Trigonal RbSn2As3O12 from first principles

This crystal was modelled from RbSn2P3O12 (R-3) by replacing P by As.

Method
r2SCAN: meta-GGA DFT (VASP), gave the structure
PBEsol: plane-wave DFT (VASP), relaxed for itself
MACE-MPA-0: machine-learned potential, relaxed for itself
MS2: meta-GGA DFT (VASP), at the r2SCAN geometry

Computing times, on virtual CPUs of a shared server
Method | k-points | One run
r2SCAN (VASP) | 3×3×3 | 4.8 min on 6 CPUs
PBEsol (VASP) | 3×3×3 | 4.6 min on 6 CPUs
MS2 (VASP) | 3×3×3 | 5 min on 8 CPUs
MACE-MPA-0 | n/a | under 1 s on 1 CPU
One run is the wall time to compute the 36-atom cell from scratch, at fixed geometry with those k-points, plus any analysis of its bands, orbitals and charges, which differs between methods.

Structure
{"space_group": "R-3 (No. 148, hexagonal axes)", "abc_angstrom": [8.6, 8.6, 24.863], "angles": [90, 90, 120], "sites": [["O", "18f", 0.216, 0.1264, 0.103], ["O", "18f", 0.2149, 0.0381, 0.3087], ["O", "18f", 0.1989, 0.1618, 0.4065], ["O", "18f", 0.1005, 0.2254, 0.201], ["As", "18f", 0.2847, 0.0014, 0.2492], ["Rb", "3b", 0, 0, 0.5], ["Rb", "3a", 0, 0, 0], ["Sn", "6c", 0, 0, 0.3531], ["Sn", "6c", 0, 0, 0.1534]]}

Stability
At 0 K, MACE-MPA-0 finds no imaginary vibration at the zone centre.

Properties
Band gap (eV): r2SCAN gives 3.37, PBEsol gives 2.56, MS2 gives 3.10
Formation energy (eV/atom): r2SCAN gives −1.643, PBEsol gives −1.519, MACE-MPA-0 gives −1.607
Volume per atom (Å³): r2SCAN gives 14.74, PBEsol gives 14.80, MACE-MPA-0 gives 15.46
Bulk modulus (GPa): MACE-MPA-0 gives 48
Harmonic-mean electron mass (m_e): r2SCAN gives 0.412, PBEsol gives 0.418, MS2 gives 0.403

In r2SCAN the gap is nearly direct; the valence edge is mainly O p; the conduction edge is mainly Sn s, O p and O s.